Relaxed structures: NbW

The Nb and W atoms of NbW were arranged in different patterns on the sites that they share. All patterns used one cell of 8 atoms, and the atoms and the lattice relaxed.

NbW (I41/amd), relaxed in r2SCAN (VASP):
{"group": "I4_1/amd", "origin": 2, "cell": {"a": 4.557, "c": 6.455}, "sites": [["Nb", "4a", 0, 0.25, 0.875], ["W", "4b", 0, 0.25, 0.375]]}

NbW (started in I41/amd), relaxed in PBEsol (VASP):
{"group": "Fd-3m", "origin": 2, "cell": {"a": 6.403}, "sites": [["Nb", "8a", 0.125, 0.125, 0.125], ["W", "8b", 0.125, 0.125, 0.625]]}

NbW (started in I41/amd), relaxed in vdW-DF3-opt2 (Quantum ESPRESSO):
{"group": "Fd-3m", "origin": 2, "cell": {"a": 6.434}, "sites": [["Nb", "8a", 0.125, 0.125, 0.125], ["W", "8b", 0.125, 0.125, 0.625]]}

NbW (I41/amd), relaxed in MS2 (VASP):
{"group": "I4_1/amd", "origin": 2, "cell": {"a": 4.539, "c": 6.425}, "sites": [["Nb", "4a", 0, 0.25, 0.875], ["W", "4b", 0, 0.25, 0.375]]}

NbW (P4/mmm), relaxed in r2SCAN (VASP):
{"group": "P4/mmm", "cell": {"a": 4.557, "c": 6.473}, "sites": [["Nb", "2f", 0, 0.5, 0], ["Nb", "2g", 0, 0, 0.2551], ["W", "2e", 0, 0.5, 0.5], ["W", "2h", 0.5, 0.5, 0.2558]]}

NbW (P4/mmm), relaxed in PBEsol (VASP):
{"group": "P4/mmm", "cell": {"a": 4.527, "c": 6.419}, "sites": [["Nb", "2f", 0, 0.5, 0], ["Nb", "2g", 0, 0, 0.2543], ["W", "2e", 0, 0.5, 0.5], ["W", "2h", 0.5, 0.5, 0.255]]}

NbW (P4/mmm), relaxed in vdW-DF3-opt2 (Quantum ESPRESSO):
{"group": "P4/mmm", "cell": {"a": 4.55, "c": 6.45}, "sites": [["Nb", "2f", 0, 0.5, 0], ["Nb", "2g", 0, 0, 0.2544], ["W", "2e", 0, 0.5, 0.5], ["W", "2h", 0.5, 0.5, 0.2551]]}

NbW (P4/nmm), relaxed in r2SCAN (VASP):
{"group": "P4/nmm", "origin": 2, "cell": {"a": 3.217, "c": 6.503}, "sites": [["Nb", "2c", 0.25, 0.25, 0.6296], ["W", "2c", 0.25, 0.25, 0.119]]}

NbW (P4/nmm), relaxed in PBEsol (VASP):
{"group": "P4/nmm", "origin": 2, "cell": {"a": 3.197, "c": 6.44}, "sites": [["Nb", "2c", 0.25, 0.25, 0.6289], ["W", "2c", 0.25, 0.25, 0.1199]]}

NbW (P4/nmm), relaxed in vdW-DF3-opt2 (Quantum ESPRESSO):
{"group": "P4/nmm", "origin": 2, "cell": {"a": 3.213, "c": 6.468}, "sites": [["Nb", "2c", 0.25, 0.25, 0.629], ["W", "2c", 0.25, 0.25, 0.1198]]}

NbW (Cmmm), relaxed in r2SCAN (VASP):
{"group": "Cmmm", "cell": {"a": 3.218, "b": 4.542, "c": 4.589}, "sites": [["Nb", "2a", 0, 0, 0], ["W", "2c", 0, 0.5, 0.5]]}

NbW (Cmmm), relaxed in vdW-DF3-opt2 (Quantum ESPRESSO):
{"group": "Cmmm", "cell": {"a": 3.212, "b": 4.535, "c": 4.576}, "sites": [["Nb", "2a", 0, 0, 0], ["W", "2c", 0, 0.5, 0.5]]}

NbW (Cmmm), relaxed in MS2 (VASP):
{"group": "Cmmm", "cell": {"a": 3.206, "b": 4.525, "c": 4.566}, "sites": [["Nb", "2a", 0, 0, 0], ["W", "2c", 0, 0.5, 0.5]]}
